Crystal record: Au3CuS2 (I41/amd)

This crystal was derived from Ag3CuS2 (I41/a) by replacing Ag by Au.

We optimised the atoms and lattice with plane-wave r2SCAN in VASP, keeping the symmetry. We then ran the hybrid HSE06 (VASP) on the result. For comparison we relaxed it with PBEsol (VASP) and the machine-learned potential PET-MAD-S 1.6.

Computing times, on virtual CPUs of a shared Intel Xeon server
Method | k-points | One run
r2SCAN (VASP) | 3×3×3 | 4.7 min on 12 CPUs
PBEsol (VASP) | 3×3×3 | 6 min on 2 CPUs
LAK (VASP) | 3×3×3 | 8.4 min on 8 CPUs
HLE17 (VASP) | 3×3×3 | 9.8 min on 6 CPUs
HSE12s (VASP) | 2×2×2 | 12 min on 16 CPUs
HSE06 (VASP) | 2×2×2 | 12 min on 16 CPUs
PET-MAD-S 1.6 | n/a | under 1 s on 1 CPU
One run is the wall time to compute the 24-atom cell from scratch, at fixed geometry with those k-points, plus any analysis of its bands, orbitals and charges, which differs between methods. Semilocal runs correct the energies, forces and stresses of HSE06 (VASP) for a coarse k-mesh, and a single run's time leaves them out.

An atom moved by 0.9 Å as the cell relaxed, so its bonds may not be those that it was built with. The formation energy's elemental references include the S8 molecule. The HSE06 k-mesh is coarse, which can put its gap about 0.05 eV off.

Property | Method and value
Band gap (eV) | r2SCAN gives 0.50, HSE06 gives 1.01, PBEsol gives 0.18
Formation energy (eV/atom) | r2SCAN gives −0.080, PBEsol gives −0.010, PET-MAD-S 1.6 gives −0.064
Volume per atom (Å³) | r2SCAN gives 20.15, PBEsol gives 19.32, PET-MAD-S 1.6 gives 20.17
Bulk modulus (GPa) | PET-MAD-S 1.6 gives 55
Harmonic-mean electron mass (m_e) | r2SCAN gives 0.204, HSE06 gives 0.229
Harmonic-mean hole mass (m_e) | r2SCAN gives 0.19, HSE06 gives 0.22

In r2SCAN the gap is indirect; the valence edge is mainly Au d and S p.

At 0 K, PET-MAD-S 1.6 finds no imaginary vibration at the zone centre.

The crystal is tetragonal, I41/amd (No. 141, origin choice 1), with a = 9.079 Å, c = 11.733 Å. Its sites are S 16h (0.263, 0, 0.0734); Cu 8e (0, 0, 0.3298); Au 8c (0, 1/4, 0.1250), 16f (0.334, 1/4, 0.1250).